Tetragonal FeCu5Pt2 from first principles

FeCu5Pt2 was modelled from Fe3Pt (Pm-3m) by replacing 83.3% of the Fe by Cu in an ordered pattern.

Method
Our DFT code relaxed the cell in r2SCAN, with our DFT code's soft PAW datasets, plane waves to 500 eV, Gaussian smearing of 0.1 eV. That geometry also served for rev-vdW-DF2 (VASP). A copy was also relaxed with PBEsol (our DFT code) and the machine-learned potential MACE-MPA-0.

Computing times, on virtual CPUs of a shared AMD EPYC server
Method | k-points | One run
r2SCAN (our DFT code) | 10×10×10 | 3.9 min on 1 CPU
PBEsol (our DFT code) | 10×10×10 | 97 s on 1 CPU
rev-vdW-DF2 (VASP) | 10×10×10 | not given
r2SCAN+rVV10 (our DFT code) | 10×10×10 | 2 min on 4 CPUs
MACE-MPA-0 | n/a | under 1 s on 1 CPU
PBEsol+DMFT (w2dynamics) | 10×10×10 | not given
One run is the wall time to compute the 8-atom cell from scratch, at fixed geometry with those k-points, plus any analysis of its bands, orbitals and charges, which differs between methods. DMFT's k-points and times are for primitive cells, which can have fewer atoms, and one run covers its bands and all the iterations of its loop.

The density of states is a broadened average over interpolated bands, and can be 20% or more from the value at the Fermi level itself. Bulk FeCu5Pt2 was computed with parallel spins. At its relaxed geometry under PBEsol, the lower of two antiparallel starts ends about 75 meV per magnetic atom lower, so the moment, gap and stability given are not the ground state's.

Structure
Tetragonal, I4/mmm (No. 139), with a = 5.177 Å, c = 7.552 Å
Cu 8f (1/4, 1/4, 1/4), 2a (0, 0, 0)
Fe 2b (0, 0, 1/2)
Pt 4c (0, 1/2, 0)

Stability
At 0 K, r2SCAN finds no imaginary vibration at the zone centre.

Properties
Property | Method and value
Formation energy (eV/atom) | r2SCAN gives −0.134, PBEsol gives −0.079, MACE-MPA-0 gives −0.084
Spin moment per atom (μB) | r2SCAN gives 0.47, PBEsol gives 0.46, rev-vdW-DF2 gives 0.46
Volume per atom (Å³) | r2SCAN gives 12.65, PBEsol gives 12.40, MACE-MPA-0 gives 13.10
Bulk modulus (GPa) | PBEsol gives 200, MACE-MPA-0 gives 160
Density of states within 0.4 eV of E_F (states/eV per atom) | r2SCAN gives 0.44, PBEsol gives 0.58, rev-vdW-DF2 gives 0.58
Shear modulus (GPa) | PBEsol gives 76, MACE-MPA-0 gives 56
Debye temperature from elasticity (K) | PBEsol gives 352, MACE-MPA-0 gives 305

It has no band gap in r2SCAN. Dynamical mean-field theory (PBEsol+DMFT in w2dynamics; U = 6.6 eV and J = 0.82 eV on Fe d) describes the paramagnet at 600 K. Such results depend on U and J. The paramagnet is a bad metal, in which d electrons of Fe scatter too strongly to form quasiparticles, so it has no mass enhancement. It has unscreened d moments of up to 2.7 μB.